Relaxed structures: CdSbS2Cl

Films of CdSbS2Cl with (001) faces were cut to different thicknesses. Each has the bulk's composition, and bare surfaces. The in-plane lattice was held at the bulk's, and all atoms relaxed.

CdSbS2Cl (Pnma), relaxed in PBE (GPAW):
{"group": "Pnma", "cell": {"a": 9.654, "b": 3.955, "c": 12.804}, "sites": [["Cd", "4c", 0.0053, 0.25, 0.733], ["Cl", "4c", 0.0671, 0.25, 0.3895], ["S", "4c", 0.0552, 0.75, 0.8916], ["S", "4c", 0.2361, 0.75, 0.1668], ["Sb", "4c", 0.1831, 0.25, 0.0338]]}

CdSbS2Cl (Pnma), relaxed in LDA (CP2K):
{"group": "Pnma", "cell": {"a": 9.307, "b": 3.898, "c": 12.294}, "sites": [["Cd", "4c", 0.0019, 0.75, 0.2683], ["Cl", "4c", 0.0729, 0.25, 0.3983], ["S", "4c", 0.0544, 0.75, 0.8899], ["S", "4c", 0.2426, 0.75, 0.1662], ["Sb", "4c", 0.1912, 0.25, 0.026]]}

The (001) surface of CdSbS2Cl (Pnma), 6.4 Å film, relaxed in PBE (GPAW):
10
Lattice="9.6538 0 0 0 3.9548 0 0 0 18.5503" pbc="T T F"
Sb 1.53 0.989 6.761
Cl 5.462 0.989 7.233
S 9.093 0.989 7.811
S 2.383 2.966 8.182
Cd 4.969 2.966 8.841
Cd 0.142 2.966 9.71
S 7.21 2.966 10.369
S 4.266 0.989 10.74
Cl 0.635 0.989 11.317
Sb 6.356 0.989 11.79

The (001) surface of CdSbS2Cl (Pnma), 6.4 Å film, relaxed in LDA (CP2K):
10
Lattice="9.3093 0 0 0 3.897 0 0 0 18.5503" pbc="T T F"
Sb 1.395 0.974 6.834
Cl 5.325 0.974 7.146
S 8.689 0.974 7.997
S 2.319 2.923 8.22
Cd 4.872 2.923 8.729
Cd 0.217 2.923 9.822
S 6.973 2.923 10.331
S 4.034 0.974 10.553
Cl 0.67 0.974 11.405
Sb 6.05 0.974 11.717

The (001) surface of CdSbS2Cl (Pnma), 12.8 Å film, relaxed in PBE (GPAW):
20
Lattice="9.6538 0 0 0 3.9548 0 0 0 24.9585" pbc="T T F"
Sb 2.024 0.989 6.926
Cl 5.574 0.989 7.01
S 9.409 0.989 7.611
S 2.688 2.966 8.457
Cd 5.307 2.966 8.635
Cd 9.529 2.966 9.504
S 7.081 2.966 10.37
Cl 0.722 0.989 11.058
S 4.268 0.989 11.133
Sb 6.511 0.989 12.194
Sb 3.143 2.966 12.764
S 5.386 2.966 13.825
Cl 8.932 2.966 13.901
S 2.572 0.989 14.589
Cd 0.124 0.989 15.455
Cd 4.347 0.989 16.323
S 6.966 0.989 16.501
S 0.245 2.966 17.348
Cl 4.08 2.966 17.949
Sb 7.63 2.966 18.033

The (001) surface of CdSbS2Cl (Pnma), 12.8 Å film, relaxed in LDA (CP2K):
20
Lattice="9.3093 0 0 0 3.897 0 0 0 24.9585" pbc="T T F"
Sb 2.003 0.974 7.11
Cl 5.4 0.974 7.353
S 9.035 0.974 7.76
S 2.574 2.923 8.677
Cd 5.13 2.923 8.984
Cd 9.262 2.923 9.579
S 6.975 2.923 10.593
S 4.205 0.974 11.103
Cl 0.765 0.974 11.184
Sb 6.384 0.974 12.345
Sb 2.925 2.923 12.614
Cl 8.545 2.923 13.774
S 5.104 2.923 13.855
S 2.335 0.974 14.366
Cd 0.047 0.974 15.379
Cd 4.179 0.974 15.974
S 6.735 0.974 16.282
S 0.274 2.923 17.199
Cl 3.909 2.923 17.605
Sb 7.306 2.923 17.848

The (001) surface of CdSbS2Cl (Pnma), 19.2 Å film, relaxed in PBE (GPAW):
30
Lattice="9.6538 0 0 0 3.9548 0 0 0 31.3666" pbc="T T F"
Sb 1.861 0.989 6.868
Cl 5.408 0.989 7.239
S 9.247 0.989 7.551
S 2.474 2.966 8.41
Cd 5.066 2.966 8.874
Cd 9.479 2.966 9.449
S 7.063 2.966 10.414
Cl 0.658 0.989 11.017
S 4.236 0.989 11.118
Sb 6.481 0.989 12.141
Sb 3.004 2.966 12.875
S 5.297 2.966 13.883
Cl 8.951 2.966 13.853
S 2.5 0.989 14.619
Cd 9.633 0.989 15.418
Cd 4.806 0.989 15.948
S 7.327 0.989 16.748
S 0.47 2.966 17.483
Cl 4.125 2.966 17.514
Sb 7.83 2.966 18.492
Sb 1.654 0.989 19.226
S 9.063 0.989 20.249
Cl 5.485 0.989 20.349
S 2.236 2.966 20.953
Cd 4.652 2.966 21.918
Cd 0.239 2.966 22.492
S 7.301 2.966 22.957
S 4.42 0.989 23.815
Cl 0.581 0.989 24.128
Sb 6.688 0.989 24.499

The (001) surface of CdSbS2Cl (Pnma), 19.2 Å film, relaxed in LDA (CP2K):
30
Lattice="9.3093 0 0 0 3.897 0 0 0 31.3666" pbc="T T F"
Sb 1.859 0.974 7.192
Cl 5.264 0.974 7.553
S 8.898 0.974 7.86
S 2.417 2.923 8.758
Cd 4.942 2.923 9.184
Cd 9.168 2.923 9.686
S 6.88 2.923 10.7
Cl 0.701 0.974 11.277
S 4.091 0.974 11.28
Sb 6.308 0.974 12.413
Sb 2.797 2.923 12.896
Cl 8.579 2.923 13.796
S 5.06 2.923 14.008
S 2.311 0.974 14.656
Cd 9.181 0.974 15.407
Cd 4.526 0.974 15.959
S 6.966 0.974 16.711
S 0.406 2.923 17.358
Cl 3.924 2.923 17.571
Sb 7.451 2.923 18.471
Sb 1.653 0.974 18.953
Cl 5.356 0.974 20.09
S 8.746 0.974 20.087
S 2.225 2.923 20.667
Cd 4.513 2.923 21.68
Cd 0.287 2.923 22.182
S 7.071 2.923 22.608
S 4.243 0.974 23.506
Cl 0.61 0.974 23.814
Sb 6.514 0.974 24.175
